Relaxed structures: LuScF6

In LuScF6, every Lu atom was replaced by Y, In, La or Gd. Each began in the structure of LuScF6, and the atoms and the lattice relaxed within its symmetry.

InScF6 (P-3m1), unstable to distortion according to a learned potential, relaxed in PBE (VASP):
{"group": "P-3m1", "cell": {"a": 3.802, "c": 8.264}, "sites": [["F", "2c", 0, 0, 0.2548], ["F", "2d", "1/3", "2/3", 0.0636], ["F", "2d", "1/3", "2/3", 0.5502], ["In", "1a", 0, 0, 0], ["Sc", "1b", 0, 0, 0.5]]}

LaScF6 (P-3m1), held on the lattice of LuScF6, relaxed in PBE (VASP):
{"group": "P-3m1", "cell": {"a": 3.816, "c": 8.319}, "sites": [["F", "2c", 0, 0, 0.268], ["F", "2d", "1/3", "2/3", 0.0948], ["F", "2d", "1/3", "2/3", 0.5498], ["La", "1a", 0, 0, 0], ["Sc", "1b", 0, 0, 0.5]]}
